Trigonal NiCu2Al2 from first principles

This crystal was built from AgCu2Al2 (R3m; itself made from Cu by substitution) by replacing Ag by Ni.

Method
We optimised the atoms and lattice with plane-wave PBEsol in VASP, keeping the symmetry. For comparison we relaxed it with the machine-learned potential SevenNet-l3i5.

Computing times, on virtual CPUs of a shared server
Method | k-points | One run
PBEsol (VASP) | 16×16×16 | 2.6 min on 2 CPUs
r2SCAN (VASP) | 16×16×16 | 12 min on 2 CPUs
SevenNet-l3i5 | n/a | under 1 s on 1 CPU
One run is the wall time to compute the 5-atom cell from scratch, at fixed geometry with those k-points, plus any analysis of its bands, orbitals and charges, which differs between methods.

The properties listed below are for a state with no moment on Ni. The plasma energy is the unscreened one, from the bands' slopes on the Fermi surface, which was sampled on a fine grid of its own, and not on the k-mesh. It is not the plasmon's energy, which is shifted by transitions between bands. Among metals that have been measured, Drude fits to optical data mostly come within 10% of such values for simple and noble metals. They are up to about 40% lower for transition metals and their compounds, and lower still for strongly correlated ones. The mean over directions is a root mean square. The product ρλ of resistivity and mean free path follows from the Fermi surface alone, which was sampled on a fine grid of its own, and not on the k-mesh. It assumes one mean free path λ for all electrons, and gives neither ρ nor λ by itself. The smaller it is, the less resistivity a thin film's or wire's surfaces add. As a guide to real films it is rough: among metals that have been measured, fits to resistivity against thickness match it for some, and are larger for most, at times tenfold. The mean over directions is a harmonic one, and can be far from the value in any one direction: here the values in the basal plane and along c differ by a factor of up to 1.6.

Structure
The crystal is trigonal (R3m). Its primitive cell in POSCAR format:
NiCu2Al2
1.0
-2.6839 0 0
1.342 -2.3243 0
1.342 0.7748 10.0546
Al Cu Ni
2 2 1
Direct
0.1973 0.5986 0.7959
0.8073 0.4036 0.2109
0.002 0.001 0.003
0.3956 0.1978 0.5934
0.5978 0.7989 0.3967

Properties
Property | Method and value
Formation energy (eV/atom) | PBEsol gives −0.129, SevenNet-l3i5 gives −0.165
Volume per atom (Å³) | PBEsol gives 12.54, SevenNet-l3i5 gives 12.78
Drude plasma energy (mean over directions), in eV | PBEsol gives 5.61
Resistivity times mean free path, ρλ (mean over directions), in 10⁻¹⁶ Ω m² | PBEsol gives 9.45

It has no band gap in PBEsol. The force field EAM disagrees on the volume per atom, giving 13.68 Å³.

Stability
At 0 K, SevenNet-l3i5 finds no imaginary vibration in a supercell of 80 atoms.